Relaxed structures: TaNbB4

The Nb and Ta atoms of TaNbB4 were arranged in different patterns on the sites that they share. All patterns used one cell of 24 atoms with 8 of these sites, and the atoms and the lattice relaxed.

TaNbB4 (P6/mmm), relaxed in r2SCAN:
{"group": "P6/mmm", "cell": {"a": 3.093, "c": 6.643}, "sites": [["B", "4h", "1/3", "2/3", 0.2522], ["Nb", "1a", 0, 0, 0], ["Ta", "1b", 0, 0, 0.5]]}

TaNbB4 (P6/mmm), relaxed in PBEsol:
{"group": "P6/mmm", "cell": {"a": 3.088, "c": 6.586}, "sites": [["B", "4h", "1/3", "2/3", 0.2517], ["Nb", "1a", 0, 0, 0], ["Ta", "1b", 0, 0, 0.5]]}

TaNbB4 (P6/mmm), relaxed in r2SCAN+SOC:
{"group": "P6/mmm", "cell": {"a": 3.093, "c": 6.642}, "sites": [["B", "4h", "1/3", "2/3", 0.2523], ["Nb", "1a", 0, 0, 0], ["Ta", "1b", 0, 0, 0.5]]}

TaNbB4 (Immm), relaxed in r2SCAN:
{"group": "Immm", "cell": {"a": 3.095, "b": 5.357, "c": 6.639}, "sites": [["B", "8l", 0, 0.3334, 0.2496], ["Nb", "2a", 0, 0, 0], ["Ta", "2c", 0, 0, 0.5]]}

TaNbB4 (Immm), relaxed in PBEsol:
{"group": "Immm", "cell": {"a": 3.089, "b": 5.348, "c": 6.584}, "sites": [["B", "8l", 0, 0.3334, 0.2497], ["Nb", "2a", 0, 0, 0], ["Ta", "2c", 0, 0, 0.5]]}

TaNbB4 (Immm), relaxed in r2SCAN+SOC:
{"group": "Immm", "cell": {"a": 3.093, "b": 5.356, "c": 6.64}, "sites": [["B", "8l", 0, 0.3334, 0.2496], ["Nb", "2a", 0, 0, 0], ["Ta", "2c", 0, 0, 0.5]]}

TaNbB4 (Cmmm), relaxed in PBEsol:
{"group": "Cmmm", "cell": {"a": 6.177, "b": 10.696, "c": 6.585}, "sites": [["B", "8n", 0, 0.1668, 0.2489], ["B", "8n", 0, 0.3335, 0.2491], ["B", "16r", 0.2496, 0.4167, 0.2493], ["Nb", "2a", 0, 0, 0], ["Nb", "2d", 0, 0, 0.5], ["Nb", "4f", 0.25, 0.25, 0.5], ["Ta", "2b", 0, 0.5, 0], ["Ta", "2c", 0, 0.5, 0.5], ["Ta", "4e", 0.25, 0.25, 0]]}

TaNbB4 (Cmmm), relaxed in r2SCAN+SOC:
{"group": "Cmmm", "cell": {"a": 6.186, "b": 10.713, "c": 6.64}, "sites": [["B", "8n", 0, 0.1669, 0.2486], ["B", "8n", 0, 0.3335, 0.2487], ["B", "16r", 0.2494, 0.4167, 0.249], ["Nb", "2a", 0, 0, 0], ["Nb", "2d", 0, 0, 0.5], ["Nb", "4f", 0.25, 0.25, 0.5], ["Ta", "2b", 0, 0.5, 0], ["Ta", "2c", 0, 0.5, 0.5], ["Ta", "4e", 0.25, 0.25, 0]]}

TaNbB4 (Pmmm), relaxed in r2SCAN:
{"group": "Pmmm", "cell": {"a": 3.093, "b": 3.32, "c": 5.359}, "sites": [["B", "2r", 0, 0.5, 0.334], ["B", "2t", 0.5, 0.5, 0.1674], ["Nb", "1a", 0, 0, 0], ["Ta", "1d", 0.5, 0, 0.5]]}

TaNbB4 (Pmmm), relaxed in PBEsol:
{"group": "Pmmm", "cell": {"a": 3.088, "b": 3.293, "c": 5.349}, "sites": [["B", "2r", 0, 0.5, 0.3339], ["B", "2t", 0.5, 0.5, 0.1673], ["Nb", "1a", 0, 0, 0], ["Ta", "1d", 0.5, 0, 0.5]]}

TaNbB4 (Pmmm), relaxed in r2SCAN+SOC:
{"group": "Pmmm", "cell": {"a": 3.092, "b": 3.32, "c": 5.357}, "sites": [["B", "2r", 0, 0.5, 0.3341], ["B", "2t", 0.5, 0.5, 0.1675], ["Nb", "1a", 0, 0, 0], ["Ta", "1d", 0.5, 0, 0.5]]}
